VNb2Mo4 (R3m)

This crystal was derived from TaNb2Mo4 (R3m; itself made from Mo by substitution) by replacing Ta by V.

Structure relaxed by r2SCAN in a DFT program. Relaxed separately: the hybrid HSE06, PBEsol and the machine-learned potential PET-OMAD-S.

Computing times, on virtual CPUs of a shared AMD EPYC server
Method | k-points | One run
r2SCAN | 15×15×15 | 4.7 min on 2 CPUs
PBEsol | 15×15×15 | 2.9 min on 2 CPUs
HSE06 | 12×12×12 | 1.8 min on 16 CPUs
PET-OMAD-S | n/a | under 1 s on 1 CPU
One run is the wall time to compute the 7-atom cell from scratch, at fixed geometry with those k-points, plus any analysis of its bands, orbitals and charges, which differs between methods.

A machine-learned potential finds that this structure, once disturbed, distorts and gains at least 336 meV per atom. HSE06 tends to make a metal's bands too wide and its moments too large, so a GGA is often nearer to measurement. The density of states is a broadened average over interpolated bands, and can be 20% or more from the value at the Fermi level itself.

{"space_group": "R3m (No. 160, hexagonal axes)", "abc_angstrom": [3.036, 3.036, 43.14], "angles": [90, 90, 120], "sites": [["Nb", "3a", 0, 0, 0.9981], ["Nb", "3a", 0, 0, 0.1438], ["Mo", "3a", 0, 0, 0.7148], ["Mo", "3a", 0, 0, 0.4272], ["Mo", "3a", 0, 0, 0.8596], ["Mo", "3a", 0, 0, 0.5728], ["V", "3a", 0, 0, 0.2837]]}

At 0 K, PET-OMAD-S finds almost no stiffness against one strain. In r2SCAN it is unstable against its elements.

Formation energy (eV/atom): r2SCAN gives 0.311, HSE06 gives 0.322, PBEsol gives 0.305, PET-OMAD-S gives 0.320
Volume per atom (Å³): r2SCAN gives 16.39, HSE06 gives 16.20, PBEsol gives 16.00, PET-OMAD-S gives 16.03
Density of states at E_F (states/eV per atom): r2SCAN gives 0.90, HSE06 gives 0.70, PBEsol gives 0.94

It has no band gap in r2SCAN, and the states at the Fermi level are mainly Mo d and Nb d. It has none in HSE06 either.